BaSrMgS2I2 (Cmmm)

BaSrMgS2I2 was derived from Ba2MgS2I2 (I4/mmm) by replacing 50% of the Ba by Sr in an ordered pattern, then rearranging the Sr and Ba atoms into a pattern of space group Cmmm.

VASP relaxed the cell in HSE06, with PBE PAW potentials (Mg, S, Sr_sv, I_GW, Ba_sv_GW), a 520 eV cutoff, Gaussian smearing of 0.02 eV, 25% exact exchange screened at 0.2 1/Å, and energies, forces and stresses corrected to twice the k-points along each axis by r2SCAN's change. A copy was also relaxed with r2SCAN (VASP) and the machine-learned potential PET-OMat-S.

Computing times, on virtual CPUs of a shared Intel Xeon server
Method | k-points | One run
HSE06 (VASP) | 2×2×2 | not given
r2SCAN (VASP) | 4×4×4 | not given
GLLB-SC (GPAW) | 4×4×4 | 12 min on 2 CPUs
MVS (VASP) | 4×4×4 | not given
DD-RSH-CAM (VASP) | 2×2×2 | not given
PET-OMat-S | n/a | under 1 s on 1 CPU
One run is the wall time to compute the 14-atom cell from scratch, at fixed geometry with those k-points, plus any analysis of its bands, orbitals and charges, which differs between methods. One run of DD-RSH-CAM (VASP) leaves out the run for its permittivity. Semilocal runs correct the energies, forces and stresses of HSE06 (VASP) for a coarse k-mesh, and a single run's time leaves them out.

Spin-orbit coupling is left out of the properties listed below, though the crystal holds I. The formation energy's elemental references include the I2 molecule and the S8 molecule. The HSE06 k-mesh is coarse, which can put its gap about 0.05 eV off.

Method | Band gap (eV) | Formation energy (eV/atom) | Volume per atom (Å³) | Bulk modulus (GPa)
HSE06 | 3.24 | −1.943 | 30.79 | n/a
r2SCAN | 2.78 | −2.087 | 30.91 | n/a
PET-OMat-S | n/a | −1.794 | 31.40 | 31

In HSE06 the gap is direct in this ordered cell; the valence edge is mainly S p. GLLB-SC in the program GPAW disagrees on the band gap, giving 4.58 eV.

At 0 K, PET-OMat-S finds no imaginary vibration in a supercell of 56 atoms.

data_BaSrMgS2I2
_symmetry_space_group_name_H-M 'Cmmm'
_symmetry_Int_Tables_number 65
_cell_length_a 7.016
_cell_length_b 17.521
_cell_length_c 7.013
_cell_angle_alpha 90
_cell_angle_beta 90
_cell_angle_gamma 90
loop_
_atom_site_label
_atom_site_fract_x
_atom_site_fract_y
_atom_site_fract_z
Mg1 0 0 0
Mg2 0 0.5 0.5
S1 0.2536 0 0.2457
I1 0 0.1844 0
I2 0 0.3203 0.5
Sr1 0 0.3943 0
Ba1 0 0.1131 0.5